Relaxed structures: Cd2STe

A uniaxial stress strained Cd2STe along [1-100]. Positive strain is tensile. Indices refer to the conventional cell of the ordered crystal (R3m). The atoms and the rest of the lattice relaxed, so that the only stress is the imposed one.

Cd2STe (R3m), +1% uniaxial strain along [1-100], relaxed in PBEsol (VASP):
{"group": "Cm", "cell": {"a": 7.616, "b": 4.332, "c": 14.442, "beta": 99.73}, "sites": [["Cd", "2a", 0.0078, 0, 0.0249], ["Cd", "2a", 0.2481, 0, 0.7489], ["Cd", "2a", 0.2503, 0.5, 0.2506], ["Cd", "2a", 0.4909, 0, 0.4746], ["S", "2a", 0.1914, 0.5, 0.0725], ["S", "2a", 0.4337, 0, 0.2978], ["Te", "2a", 0.1853, 0, 0.5534], ["Te", "2a", 0.4425, 0.5, 0.8274]]}

Cd2STe (R3m), +2% uniaxial strain along [1-100], relaxed in PBEsol (VASP):
{"group": "Cm", "cell": {"a": 7.692, "b": 4.314, "c": 14.395, "beta": 99.49}, "sites": [["Cd", "2a", 0.0074, 0, 0.0251], ["Cd", "2a", 0.247, 0, 0.7492], ["Cd", "2a", 0.2505, 0.5, 0.2508], ["Cd", "2a", 0.4903, 0, 0.4749], ["S", "2a", 0.1917, 0.5, 0.0723], ["S", "2a", 0.4347, 0, 0.2975], ["Te", "2a", 0.1859, 0, 0.5531], ["Te", "2a", 0.4424, 0.5, 0.8271]]}

Cd2STe (R3m), +3% uniaxial strain along [1-100], relaxed in PBEsol (VASP):
{"group": "Cm", "cell": {"a": 7.767, "b": 4.296, "c": 14.347, "beta": 99.26}, "sites": [["Cd", "2a", 0.0071, 0, 0.0254], ["Cd", "2a", 0.2457, 0, 0.7495], ["Cd", "2a", 0.2508, 0.5, 0.251], ["Cd", "2a", 0.49, 0, 0.4751], ["S", "2a", 0.192, 0.5, 0.072], ["S", "2a", 0.4357, 0, 0.2973], ["Te", "2a", 0.1865, 0, 0.5528], ["Te", "2a", 0.4422, 0.5, 0.8268]]}

Cd2STe (R3m), +3% uniaxial strain along [1-100], other dimensions held, relaxed in PBEsol (VASP):
{"group": "Cm", "cell": {"a": 7.767, "b": 4.354, "c": 14.5, "beta": 100.29}, "sites": [["Cd", "2a", 0.0061, 0, 0.0248], ["Cd", "2a", 0.2465, 0, 0.7495], ["Cd", "2a", 0.2502, 0.5, 0.2508], ["Cd", "2a", 0.4905, 0, 0.4755], ["S", "2a", 0.1912, 0.5, 0.0723], ["S", "2a", 0.4351, 0, 0.298], ["Te", "2a", 0.1872, 0, 0.5528], ["Te", "2a", 0.4432, 0.5, 0.8264]]}
